Crystal record: MgCdHg2Te4 (P3m1)

This crystal was modelled from MgCdHg2Se4 (P3m1; itself made from CdSe by substitution) by rearranging the Mg and Hg atoms into a pattern of space group P3m1, then replacing Se by Te.

Method
We optimised the atoms and lattice with plane-wave HSE06 in VASP, keeping the symmetry. For comparison we relaxed it with r2SCAN (VASP) and the machine-learned potential MACE-MPA-0.

Computing times, on virtual CPUs of a shared Intel Xeon server
Method | k-points | One run
HSE06 (VASP) | 4×4×1 | 11 min on 16 CPUs
r2SCAN (VASP) | 6×6×1 | 2.9 min on 4 CPUs
PBEsol0 (VASP) | 3×3×1 | 5.4 min on 12 CPUs
MACE-MPA-0 | n/a | under 1 s on 1 CPU
One run is the wall time to compute the 16-atom cell from scratch, at fixed geometry with those k-points, plus any analysis of its bands, orbitals and charges, which differs between methods. Semilocal runs correct the energies, forces and stresses of HSE06 (VASP) for a coarse k-mesh, and a single run's time leaves them out.

Spin-orbit coupling is left out of the properties listed below, though the crystal holds Hg and Te. The HSE06 k-mesh is coarse, which can put its gap about 0.05 eV off.

Structure
The crystal is trigonal (P3m1). Its primitive cell in POSCAR format:
MgCdHg2Te4
1.0
-2.312 -4.0044 0
4.6239 0 0
0 0 30.2275
Mg Hg Te Cd
2 4 8 2
Direct
0 0 0.3729
0.6667 0.3333 0.251
0 0 0.8757
0 0 0.128
0 0 0.6237
0.6667 0.3333 0.7496
0 0 0.2223
0 0 0.7179
0.6667 0.3333 0.0961
0.6667 0.3333 0.5919
0 0 0.4656
0 0 0.97
0.6667 0.3333 0.3437
0.6667 0.3333 0.8439
0.6667 0.3333 0.4976
0.6667 0.3333 0.0016

Properties
Property | HSE06 | r2SCAN | MACE-MPA-0
Band gap (eV) | 0.60 | 0.23 | n/a
Formation energy (eV/atom) | −0.538 | −0.494 | −0.440
Volume per atom (Å³) | 34.98 | 35.07 | 36.43
Bulk modulus (GPa) | n/a | n/a | 33

In HSE06 the valence edge is mainly Te p; the conduction edge is mainly Hg s and Te s. The hybrid PBEsol0 in the program VASP disagrees on the band gap, giving 1.21 eV. mBJ in the program VASP has no result, as it failed a test of convergence.

Stability
At 0 K, MACE-MPA-0 finds no imaginary vibration in a supercell of 64 atoms.